Relaxed structures: ZnTe

Biaxial strain was applied to ZnTe in the (110) plane. Positive strain is tensile. The atoms and the rest of the lattice relaxed, so that the only stress is the imposed one.

ZnTe (F-43m), relaxed in rSCAN (GPAW):
{"group": "F-43m", "cell": {"a": 6.095}, "sites": [["Te", "4c", 0.25, 0.25, 0.25], ["Zn", "4b", 0, 0, 0.5]]}

ZnTe (F-43m), -0.5% biaxial strain in the (110) plane, relaxed in PBEsol (Quantum ESPRESSO):
{"group": "Imm2", "cell": {"a": 4.267, "b": 4.307, "c": 6.034}, "sites": [["Te", "2b", 0, 0.5, 0.7492], ["Zn", "2a", 0, 0, 0.5008]]}

ZnTe (F-43m), -0.5% biaxial strain in the (110) plane, relaxed in PBEsol+D3(BJ) (GPAW):
{"group": "Imm2", "cell": {"a": 4.211, "b": 4.249, "c": 5.955}, "sites": [["Te", "2b", 0, 0.5, 0.7491], ["Zn", "2a", 0, 0, 0.5009]]}

ZnTe (F-43m), -0.5% biaxial strain in the (110) plane, relaxed in rSCAN (GPAW):
{"group": "Imm2", "cell": {"a": 4.288, "b": 4.324, "c": 6.064}, "sites": [["Te", "2b", 0, 0.5, 0.7493], ["Zn", "2a", 0, 0, 0.5007]]}

ZnTe (F-43m), -1% biaxial strain in the (110) plane, relaxed in PBEsol (Quantum ESPRESSO) (doubtful):
{"group": "Imm2", "cell": {"a": 4.245, "b": 4.327, "c": 6.004}, "sites": [["Te", "2b", 0, 0.5, 0.2517], ["Zn", "2a", 0, 0, 0.4983]]}

ZnTe (F-43m), -1.5% biaxial strain in the (110) plane, relaxed in PBEsol (Quantum ESPRESSO) (doubtful):
{"group": "Imm2", "cell": {"a": 4.224, "b": 4.347, "c": 5.974}, "sites": [["Te", "2b", 0, 0.5, 0.7474], ["Zn", "2a", 0, 0, 0.5026]]}

ZnTe (F-43m), -1.5% biaxial strain in the (110) plane, relaxed in PBEsol+D3(BJ) (GPAW):
{"group": "Imm2", "cell": {"a": 4.169, "b": 4.284, "c": 5.895}, "sites": [["Te", "2b", 0, 0.5, 0.7473], ["Zn", "2a", 0, 0, 0.5027]]}

ZnTe (F-43m), -1.5% biaxial strain in the (110) plane, relaxed in rSCAN (GPAW):
{"group": "Imm2", "cell": {"a": 4.245, "b": 4.356, "c": 6.003}, "sites": [["Te", "2b", 0, 0.5, 0.7478], ["Zn", "2a", 0, 0, 0.5022]]}

ZnTe (F-43m), -1.5% biaxial strain in the (110) plane, other dimensions held, relaxed in PBEsol (Quantum ESPRESSO):
{"group": "Imm2", "cell": {"a": 4.224, "b": 4.288, "c": 5.974}, "sites": [["Te", "2b", 0, 0.5, 0.7486], ["Zn", "2a", 0, 0, 0.5014]]}

ZnTe (F-43m), -1.5% biaxial strain in the (110) plane, other dimensions held, relaxed in PBEsol+D3(BJ) (GPAW):
{"group": "Imm2", "cell": {"a": 4.169, "b": 4.232, "c": 5.895}, "sites": [["Te", "2b", 0, 0.5, 0.7485], ["Zn", "2a", 0, 0, 0.5015]]}

ZnTe (F-43m), -1.5% biaxial strain in the (110) plane, other dimensions held, relaxed in rSCAN (GPAW):
{"group": "Imm2", "cell": {"a": 4.245, "b": 4.31, "c": 6.003}, "sites": [["Te", "2b", 0, 0.5, 0.7487], ["Zn", "2a", 0, 0, 0.5013]]}
